Relaxed structures: CaScAu2Ga2

Hydrostatic pressure was applied to CaScAu2Ga2. The atoms and the lattice relaxed at each pressure.

CaScAu2Ga2 (P-3m1), relaxed in LDA (GPAW):
{"group": "P-3m1", "cell": {"a": 4.423, "c": 6.746}, "sites": [["Au", "2d", "1/3", "2/3", 0.2898], ["Ca", "1a", 0, 0, 0], ["Ga", "2d", "1/3", "2/3", 0.713], ["Sc", "1b", 0, 0, 0.5]]}

CaScAu2Ga2 (P-3m1), relaxed in vdW-DF3-opt1 (Quantum ESPRESSO):
{"group": "P-3m1", "cell": {"a": 4.464, "c": 6.813}, "sites": [["Au", "2d", "1/3", "2/3", 0.2885], ["Ca", "1a", 0, 0, 0], ["Ga", "2d", "1/3", "2/3", 0.715], ["Sc", "1b", 0, 0, 0.5]]}

CaScAu2Ga2 (P-3m1), relaxed in r2SCAN+SOC (our DFT code):
{"group": "P-3m1", "cell": {"a": 4.46, "c": 6.976}, "sites": [["Au", "2d", "1/3", "2/3", 0.2929], ["Ca", "1a", 0, 0, 0], ["Ga", "2d", "1/3", "2/3", 0.7106], ["Sc", "1b", 0, 0, 0.5]]}

CaScAu2Ga2 (P-3m1), at 2 GPa, relaxed in r2SCAN (our DFT code):
{"group": "P-3m1", "cell": {"a": 4.451, "c": 6.851}, "sites": [["Au", "2d", "1/3", "2/3", 0.2897], ["Ca", "1a", 0, 0, 0], ["Ga", "2d", "1/3", "2/3", 0.7135], ["Sc", "1b", 0, 0, 0.5]]}

CaScAu2Ga2 (P-3m1), at 2 GPa, relaxed in PBEsol (our DFT code):
{"group": "P-3m1", "cell": {"a": 4.434, "c": 6.729}, "sites": [["Au", "2d", "1/3", "2/3", 0.2881], ["Ca", "1a", 0, 0, 0], ["Ga", "2d", "1/3", "2/3", 0.7151], ["Sc", "1b", 0, 0, 0.5]]}

CaScAu2Ga2 (P-3m1), at 2 GPa, relaxed in vdW-DF3-opt1 (Quantum ESPRESSO):
{"group": "P-3m1", "cell": {"a": 4.442, "c": 6.707}, "sites": [["Au", "2d", "1/3", "2/3", 0.2859], ["Ca", "1a", 0, 0, 0], ["Ga", "2d", "1/3", "2/3", 0.7177], ["Sc", "1b", 0, 0, 0.5]]}

CaScAu2Ga2 (P-3m1), at 2 GPa, relaxed in r2SCAN+SOC (our DFT code):
{"group": "P-3m1", "cell": {"a": 4.439, "c": 6.858}, "sites": [["Au", "2d", "1/3", "2/3", 0.2901], ["Ca", "1a", 0, 0, 0], ["Ga", "2d", "1/3", "2/3", 0.7134], ["Sc", "1b", 0, 0, 0.5]]}

CaScAu2Ga2 (P-3m1), at 2 GPa, relaxed in HSE06 (our DFT code):
{"group": "P-3m1", "cell": {"a": 4.46, "c": 6.901}, "sites": [["Au", "2d", "1/3", "2/3", 0.2926], ["Ca", "1a", 0, 0, 0], ["Ga", "2d", "1/3", "2/3", 0.7118], ["Sc", "1b", 0, 0, 0.5]]}

CaScAu2Ga2 (P-3m1), at 4 GPa, relaxed in r2SCAN (our DFT code):
{"group": "P-3m1", "cell": {"a": 4.431, "c": 6.755}, "sites": [["Au", "2d", "1/3", "2/3", 0.2874], ["Ca", "1a", 0, 0, 0], ["Ga", "2d", "1/3", "2/3", 0.716], ["Sc", "1b", 0, 0, 0.5]]}

CaScAu2Ga2 (P-3m1), at 4 GPa, relaxed in PBEsol (our DFT code):
{"group": "P-3m1", "cell": {"a": 4.415, "c": 6.628}, "sites": [["Au", "2d", "1/3", "2/3", 0.2856], ["Ca", "1a", 0, 0, 0], ["Ga", "2d", "1/3", "2/3", 0.7178], ["Sc", "1b", 0, 0, 0.5]]}

CaScAu2Ga2 (P-3m1), at 4 GPa, relaxed in vdW-DF3-opt1 (Quantum ESPRESSO):
{"group": "P-3m1", "cell": {"a": 4.423, "c": 6.606}, "sites": [["Au", "2d", "1/3", "2/3", 0.2837], ["Ca", "1a", 0, 0, 0], ["Ga", "2d", "1/3", "2/3", 0.7204], ["Sc", "1b", 0, 0, 0.5]]}

CaScAu2Ga2 (P-3m1), at 4 GPa, relaxed in r2SCAN+SOC (our DFT code):
{"group": "P-3m1", "cell": {"a": 4.42, "c": 6.757}, "sites": [["Au", "2d", "1/3", "2/3", 0.2878], ["Ca", "1a", 0, 0, 0], ["Ga", "2d", "1/3", "2/3", 0.7159], ["Sc", "1b", 0, 0, 0.5]]}

CaScAu2Ga2 (P-3m1), at 4 GPa, relaxed in HSE06 (our DFT code):
{"group": "P-3m1", "cell": {"a": 4.438, "c": 6.806}, "sites": [["Au", "2d", "1/3", "2/3", 0.2903], ["Ca", "1a", 0, 0, 0], ["Ga", "2d", "1/3", "2/3", 0.7142], ["Sc", "1b", 0, 0, 0.5]]}

CaScAu2Ga2 (P-3m1), at 8 GPa, relaxed in r2SCAN (our DFT code):
{"group": "P-3m1", "cell": {"a": 4.397, "c": 6.579}, "sites": [["Au", "2d", "1/3", "2/3", 0.2834], ["Ca", "1a", 0, 0, 0], ["Ga", "2d", "1/3", "2/3", 0.7202], ["Sc", "1b", 0, 0, 0.5]]}

CaScAu2Ga2 (P-3m1), at 8 GPa, relaxed in PBEsol (our DFT code):
{"group": "P-3m1", "cell": {"a": 4.385, "c": 6.441}, "sites": [["Au", "2d", "1/3", "2/3", 0.2811], ["Ca", "1a", 0, 0, 0], ["Ga", "2d", "1/3", "2/3", 0.7229], ["Sc", "1b", 0, 0, 0.5]]}

CaScAu2Ga2 (P-3m1), at 8 GPa, relaxed in LDA (GPAW):
{"group": "P-3m1", "cell": {"a": 4.362, "c": 6.357}, "sites": [["Au", "2d", "1/3", "2/3", 0.2798], ["Ca", "1a", 0, 0, 0], ["Ga", "2d", "1/3", "2/3", 0.7241], ["Sc", "1b", 0, 0, 0.5]]}

CaScAu2Ga2 (P-3m1), at 8 GPa, relaxed in vdW-DF3-opt1 (Quantum ESPRESSO):
{"group": "P-3m1", "cell": {"a": 4.393, "c": 6.423}, "sites": [["Au", "2d", "1/3", "2/3", 0.2794], ["Ca", "1a", 0, 0, 0], ["Ga", "2d", "1/3", "2/3", 0.7251], ["Sc", "1b", 0, 0, 0.5]]}

CaScAu2Ga2 (P-3m1), at 8 GPa, relaxed in r2SCAN+SOC (our DFT code):
{"group": "P-3m1", "cell": {"a": 4.387, "c": 6.582}, "sites": [["Au", "2d", "1/3", "2/3", 0.2838], ["Ca", "1a", 0, 0, 0], ["Ga", "2d", "1/3", "2/3", 0.7201], ["Sc", "1b", 0, 0, 0.5]]}

CaScAu2Ga2 (P-3m1), at 8 GPa, relaxed in HSE06 (our DFT code):
{"group": "P-3m1", "cell": {"a": 4.407, "c": 6.596}, "sites": [["Au", "2d", "1/3", "2/3", 0.2845], ["Ca", "1a", 0, 0, 0], ["Ga", "2d", "1/3", "2/3", 0.7203], ["Sc", "1b", 0, 0, 0.5]]}
